Relaxed structures: YSc4N5

In YSc4N5, every Sc atom was replaced by Al, Ga or In. Each began in the structure of YSc4N5, and the atoms and the lattice relaxed within its symmetry.

YGa4N5 (R-3m), held on the lattice of YSc4N5, relaxed in PBEsol (VASP):
{"group": "R-3m", "cell": {"a": 3.219, "c": 39.419}, "sites": [["Ga", "6c", 0, 0, 0.0974], ["Ga", "6c", 0, 0, 0.3009], ["N", "3a", 0, 0, 0], ["N", "6c", 0, 0, 0.2045], ["N", "6c", 0, 0, 0.3984], ["Y", "3b", 0, 0, 0.5]]}
